Crystal record: Ti3NbSe8 (P-3m1)

Ti3NbSe8 was derived from Hf3TaSe8 (P-3m1; itself made from HfSe2 by substitution) by replacing Hf by Ti, then replacing Ta by Nb.

rev-vdW-DF2: plane-wave DFT (VASP), gave the structure
HSE06: hybrid DFT (VASP), at the rev-vdW-DF2 geometry
r2SCAN+rVV10: meta-GGA DFT (VASP), relaxed for itself

Computing times, on virtual CPUs of a shared Intel Xeon server
Method | k-points | One run
rev-vdW-DF2 (VASP) | 10×10×1 | 1.8 min on 12 CPUs
r2SCAN+rVV10 (VASP) | 10×10×1 | 4.2 min on 16 CPUs
HSE06 (VASP) | 10×10×1 | 23 min on 16 CPUs
One run is the wall time to compute the 12-atom cell from scratch, at fixed geometry with those k-points, plus any analysis of its bands, orbitals and charges, which differs between methods. HSE06 (VASP) takes its exact exchange from every second k-point along each axis.

HSE06 tends to make a metal's bands too wide and its moments too large, so a GGA is often nearer to measurement. The density of states is a broadened average over interpolated bands, and can be 20% or more from the value at the Fermi level itself.

Method | Formation energy (eV/atom) | Volume per atom (Å³) | Density of states within 0.4 eV of E_F (states/eV per atom)
rev-vdW-DF2 | −1.076 | 21.46 | 0.44
HSE06 | n/a | n/a | 0.26
r2SCAN+rVV10 | −1.223 | 22.12 | 0.39

It has no band gap in rev-vdW-DF2, and the states at the Fermi level are mainly Ti d, Nb d and Se p. It has none in HSE06 either.

data_Ti3NbSe8
_symmetry_space_group_name_H-M 'P-3m1'
_symmetry_Int_Tables_number 164
_cell_length_a 3.508
_cell_length_b 3.508
_cell_length_c 24.166
_cell_angle_alpha 90
_cell_angle_beta 90
_cell_angle_gamma 120
loop_
_atom_site_label
_atom_site_fract_x
_atom_site_fract_y
_atom_site_fract_z
Se1 0.6667 0.3333 0.1875
Se2 0.3333 0.6667 0.0686
Se3 0.6667 0.3333 0.4358
Se4 0.3333 0.6667 0.316
Ti1 0 0 0.2518
Ti2 0 0 0.5
Nb1 0 0 0